Relaxed structures: InAlPAs

In InAlPAs, one Al atom in 7 was replaced by Zn, Ge or Pb. All runs used one cell of 28 atoms, in which the atoms and the lattice relaxed.

Zn substituting for Al in InAlPAs (R3m), 1 in 7, relaxed in r2SCAN (VASP):
{"group": "R3", "cell": {"a": 10.807, "c": 20.091}, "sites": [["Al", "9b", 0.0498, 0.8105, 0.6687], ["Al", "9b", 0.1408, 0.4276, 0.0015], ["As", "3a", 0, 0, 0.6298], ["As", "9b", 0.0465, 0.8081, 0.2968], ["As", "9b", 0.1429, 0.4286, 0.6298], ["In", "3a", 0, 0, 0.4984], ["In", "9b", 0.0466, 0.8108, 0.1655], ["In", "9b", 0.1421, 0.4274, 0.4996], ["P", "3a", 0, 0, 0.1189], ["P", "9b", 0.0479, 0.81, 0.7862], ["P", "9b", 0.1434, 0.4281, 0.1189], ["Zn", "3a", 0, 0, 0.0021]]}

Zn substituting for Al in InAlPAs (R3m), 1 in 7, relaxed in PBEsol (VASP):
{"group": "R3", "cell": {"a": 10.782, "c": 20.045}, "sites": [["Al", "9b", 0.0501, 0.8107, 0.6686], ["Al", "9b", 0.1406, 0.4273, 0.0014], ["As", "3a", 0, 0, 0.6294], ["As", "9b", 0.0466, 0.8081, 0.2966], ["As", "9b", 0.1443, 0.4304, 0.6298], ["In", "3a", 0, 0, 0.4982], ["In", "9b", 0.0465, 0.8109, 0.1654], ["In", "9b", 0.1421, 0.4273, 0.4996], ["P", "3a", 0, 0, 0.1187], ["P", "9b", 0.0479, 0.8101, 0.7865], ["P", "9b", 0.1433, 0.4279, 0.1192], ["Zn", "3a", 0, 0, 0.0024]]}

Ge substituting for Al in InAlPAs (R3m), 1 in 7, relaxed in r2SCAN (VASP):
{"group": "R3", "cell": {"a": 10.893, "c": 19.978}, "sites": [["Al", "9b", 0.0442, 0.2347, 0.6647], ["Al", "9b", 0.1423, 0.711, 0.9975], ["As", "3a", 0, 0, 0.3696], ["As", "9b", 0.0505, 0.2484, 0.0362], ["As", "9b", 0.1415, 0.7113, 0.37], ["Ge", "3a", 0, 0, 0.0007], ["In", "3a", 0, 0, 0.5016], ["In", "9b", 0.0479, 0.239, 0.1684], ["In", "9b", 0.1423, 0.7146, 0.5025], ["P", "3a", 0, 0, 0.8807], ["P", "9b", 0.0474, 0.2376, 0.5469], ["P", "9b", 0.1433, 0.714, 0.8795]]}

Ge substituting for Al in InAlPAs (R3m), 1 in 7, relaxed in PBEsol (VASP):
{"group": "R3", "cell": {"a": 10.871, "c": 19.945}, "sites": [["Al", "9b", 0.0447, 0.235, 0.6647], ["Al", "9b", 0.142, 0.7108, 0.9975], ["As", "3a", 0, 0, 0.3701], ["As", "9b", 0.0502, 0.2464, 0.0362], ["As", "9b", 0.1419, 0.7117, 0.3704], ["Ge", "3a", 0, 0, 0.0003], ["In", "3a", 0, 0, 0.5019], ["In", "9b", 0.0479, 0.2388, 0.1684], ["In", "9b", 0.1423, 0.7145, 0.5027], ["P", "3a", 0, 0, 0.8805], ["P", "9b", 0.0474, 0.2377, 0.5466], ["P", "9b", 0.1434, 0.7141, 0.8793]]}

Pb substituting for Al in InAlPAs (R3m), 1 in 7, relaxed in r2SCAN (VASP):
{"group": "R3", "cell": {"a": 10.968, "c": 20.128}, "sites": [["Al", "9b", 0.0419, 0.8101, 0.6701], ["Al", "9b", 0.143, 0.4358, 0.0014], ["As", "3a", 0, 0, 0.6304], ["As", "9b", 0.0415, 0.8045, 0.2978], ["As", "9b", 0.1195, 0.3973, 0.6266], ["In", "3a", 0, 0, 0.4982], ["In", "9b", 0.0482, 0.8069, 0.1663], ["In", "9b", 0.1399, 0.4242, 0.4963], ["P", "3a", 0, 0, 0.1299], ["P", "9b", 0.0479, 0.8106, 0.7877], ["P", "9b", 0.1456, 0.4294, 0.1186], ["Pb", "3a", 0, 0, 0.9972]]}

Pb substituting for Al in InAlPAs (R3m), 1 in 7, relaxed in PBEsol (VASP):
{"group": "R3", "cell": {"a": 10.945, "c": 20.082}, "sites": [["Al", "9b", 0.0406, 0.2309, 0.6653], ["Al", "9b", 0.143, 0.708, 0.9965], ["As", "3a", 0, 0, 0.37], ["As", "9b", 0.0555, 0.2681, 0.04], ["As", "9b", 0.138, 0.7083, 0.3692], ["In", "3a", 0, 0, 0.502], ["In", "9b", 0.0492, 0.2424, 0.1704], ["In", "9b", 0.1403, 0.715, 0.5006], ["P", "3a", 0, 0, 0.8703], ["P", "9b", 0.0495, 0.2373, 0.5478], ["P", "9b", 0.1439, 0.7147, 0.8786], ["Pb", "3a", 0, 0, 0.0026]]}
